Relaxed structures: Hf2W

In Hf2W, every Hf atom was replaced by Ti or Zr. Each began in the structure of Hf2W, and the atoms and the lattice relaxed within its symmetry.

Hf2W (Cmmm), unstable to distortion according to a learned potential, relaxed in PBEsol (GPAW):
{"group": "Cmmm", "cell": {"a": 3.305, "b": 14.427, "c": 4.803}, "sites": [["Hf", "2b", 0, 0.5, 0], ["Hf", "2d", 0, 0, 0.5], ["Hf", "4j", 0, 0.332, 0.5], ["W", "4i", 0, 0.1789, 0]]}

Ti2W (Cmmm), unstable to distortion according to a learned potential, relaxed in PBEsol (GPAW):
{"group": "Cmmm", "cell": {"a": 3.155, "b": 13.531, "c": 4.462}, "sites": [["Ti", "2b", 0, 0.5, 0], ["Ti", "2d", 0, 0, 0.5], ["Ti", "4j", 0, 0.3333, 0.5], ["W", "4i", 0, 0.1708, 0]]}

Zr2W (Cmmm), relaxed in PBEsol (GPAW):
{"group": "Cmmm", "cell": {"a": 3.296, "b": 14.552, "c": 4.838}, "sites": [["W", "4i", 0, 0.3196, 0], ["Zr", "2a", 0, 0, 0], ["Zr", "2c", 0, 0.5, 0.5], ["Zr", "4j", 0, 0.1689, 0.5]]}

Ti2W (Cmmm), held on the lattice of Hf2W, relaxed in PBEsol (GPAW):
{"group": "Cmmm", "cell": {"a": 3.305, "b": 14.428, "c": 4.802}, "sites": [["Ti", "2b", 0, 0.5, 0], ["Ti", "2d", 0, 0, 0.5], ["Ti", "4j", 0, 0.3312, 0.5], ["W", "4i", 0, 0.179, 0]]}
